Monoclinic WMo3S6Se2 from first principles

The starting structure is that of MoS2 (P6_3/mmc), with 1/4 of the S replaced by Se and 1/4 of the Mo replaced by W in one ordered arrangement.

We optimised the atoms and lattice with plane-wave r2SCAN+D3(BJ) in VASP, keeping the symmetry. We then ran the hybrid HSE06@PBE (GPAW) on the result. For comparison we relaxed it with PBE+D3(BJ) (VASP).

Computing times, on virtual CPUs of a shared server
Method | k-points | One run
r2SCAN+D3(BJ) (VASP) | 7×5×7 | not given
r2SCAN+D3(BJ) (GPAW) | 7×5×7 | 18 min on 8 CPUs
PBE+D3(BJ) (VASP) | 7×5×7 | not given
TASK (GPAW) | 7×5×7 | 17 min on 6 CPUs
HSE06@PBE (GPAW) | 4×3×4 | 16 min on 6 CPUs
One run is the wall time to compute the 12-atom cell from scratch, at fixed geometry with those k-points, plus any analysis of its bands, orbitals and charges, which differs between methods.

The HSE06@PBE k-mesh misses a band edge, which was reached by a step of 0.24 eV along the r2SCAN+D3(BJ) bands. Spin-orbit coupling is left out of the properties listed below, though the crystal holds W. The formation energy's elemental references include the S8 molecule.

Property | r2SCAN+D3(BJ) | HSE06@PBE | PBE+D3(BJ)
Band gap (eV) | 0.95 | 1.36 | 0.75
Formation energy (eV/atom) | −0.957 | n/a | −0.907
Volume per atom (Å³) | 18.55 | n/a | 17.93
Harmonic-mean hole mass (m_e) | 0.77 | n/a | 0.76

In r2SCAN+D3(BJ) the gap is indirect; the conduction edge is mainly Mo d.

At 0 K, the machine-learned potential PET-OMat-S+D3(BJ) finds no imaginary vibration in a supercell of 24 atoms.

The crystal is monoclinic (Cm). Its primitive cell in POSCAR format:
WMo3S6Se2
1.0
0 -3.2008 0
1.1269 0 -5.4255
11.7276 1.6004 5.2384
S Se Mo W
6 2 3 1
Direct
0.6881 0.0197 0.3762
0.937 0.6027 0.8739
0.5647 0.8984 0.1294
0.3146 0.9826 0.6292
0.1868 0.5201 0.3736
0.438 0.1046 0.876
0.8079 0.4753 0.6158
0.0583 0.3921 0.1166
0.6262 0.2898 0.2525
0.1262 0.7955 0.2523
0.376 0.7109 0.752
0.8762 0.2082 0.7524